Relaxed structures: AgInO2

In AgInO2, every In atom was replaced by Ga or Bi. Each began in the structure of AgInO2, and the atoms and the lattice relaxed within its symmetry.

AgInO2 (R-3m), relaxed in optB88-vdW (CP2K):
{"group": "R-3m", "cell": {"a": 3.336, "c": 19.228}, "sites": [["Ag", "3a", 0, 0, 0], ["In", "3b", 0, 0, 0.5], ["O", "6c", 0, 0, 0.11]]}

AgBiO2 (R-3m), unstable to distortion according to a learned potential, relaxed in LDA (GPAW):
{"group": "R-3m", "cell": {"a": 3.611, "c": 18.634}, "sites": [["Ag", "3a", 0, 0, 0], ["Bi", "3b", 0, 0, 0.5], ["O", "6c", 0, 0, 0.1074]]}

AgBiO2 (R-3m), unstable to distortion according to a learned potential, relaxed in r2SCAN+D4 (VASP):
{"group": "R-3m", "cell": {"a": 3.637, "c": 19.094}, "sites": [["Ag", "3a", 0, 0, 0], ["Bi", "3b", 0, 0, 0.5], ["O", "6c", 0, 0, 0.1075]]}

AgBiO2 (R-3m), unstable to distortion according to a learned potential, relaxed in optB88-vdW (CP2K):
{"group": "R-3m", "cell": {"a": 3.718, "c": 19.378}, "sites": [["Ag", "3a", 0, 0, 0], ["Bi", "3b", 0, 0, 0.5], ["O", "6c", 0, 0, 0.108]]}

AgGaO2 (R-3m), held on the lattice of AgInO2, relaxed in LDA (GPAW):
{"group": "R-3m", "cell": {"a": 3.24, "c": 18.579}, "sites": [["Ag", "3a", 0, 0, 0], ["Ga", "3b", 0, 0, 0.5], ["O", "6c", 0, 0, 0.1145]]}

AgGaO2 (R-3m), held on the lattice of AgInO2, relaxed in r2SCAN+D4 (VASP):
{"group": "R-3m", "cell": {"a": 3.278, "c": 18.925}, "sites": [["Ag", "3a", 0, 0, 0], ["Ga", "3b", 0, 0, 0.5], ["O", "6c", 0, 0, 0.1155]]}

AgGaO2 (R-3m), held on the lattice of AgInO2, relaxed in optB88-vdW (CP2K):
{"group": "R-3m", "cell": {"a": 3.336, "c": 19.228}, "sites": [["Ag", "3a", 0, 0, 0], ["Ga", "3b", 0, 0, 0.5], ["O", "6c", 0, 0, 0.1156]]}
